Computed properties of InGa5P6 (P3m1)

This crystal was derived from InGa5N6 (P3m1; itself made from GaN by substitution) by replacing N by P.

Method
We optimised the atoms and lattice with plane-wave PBEsol in Quantum ESPRESSO, keeping the symmetry. We then ran the hybrid PBE0@PBE (GPAW) on the result. For comparison we relaxed it with the machine-learned potential PET-OMAD-S.

Computing times, on virtual CPUs of a shared server
Method | k-points | One run
PBEsol (Quantum ESPRESSO) | 8×8×2 | 6.3 min on 8 CPUs
SCAN (VASP) | 8×8×2 | not given
PBE0@PBE (GPAW) | 5×5×1 | not given
PET-OMAD-S | n/a | under 1 s on 1 CPU
One run is the wall time to compute the 12-atom cell from scratch, at fixed geometry with those k-points, plus any analysis of its bands, orbitals and charges, which differs between methods.

The formation energy's elemental references include orthorhombic P.

Structure
The crystal is trigonal (P3m1). Its primitive cell in fractional coordinates:
a, b, c = 3.88, 3.88, 19.248 Å; α, β, γ = 90°, 90°, 120°
P 0 0 0.2999
P 0.6667 0.3333 0.1152
P 0 0 0.6264
P 0.6667 0.3333 0.4631
P 0 0 0.9531
P 0.6667 0.3333 0.7898
Ga 0.6667 0.3333 0.3402
Ga 0 0 0.5035
Ga 0.6667 0.3333 0.6669
Ga 0 0 0.8303
Ga 0.6667 0.3333 0.9933
In 0 0 0.1683

Stability
At 0 K, PET-OMAD-S finds no imaginary vibration in a supercell of 48 atoms.

Properties
Method | Band gap (eV) | Formation energy (eV/atom) | Volume per atom (Å³) | Bulk modulus (GPa)
PBEsol | 0.85 | −0.347 | 20.91 | n/a
PBE0@PBE | 2.36 | n/a | n/a | n/a
PET-OMAD-S | n/a | −0.345 | 20.97 | 75

In PBEsol the gap is direct; the valence edge is mainly P p; the conduction edge is mainly Ga s and P s. Local-orbital vdW-DF in the program SIESTA disagrees on the volume per atom, giving 23.17 Å³. The tight-binding model GFN1-xTB disagrees on the volume per atom, giving 22.90 Å³.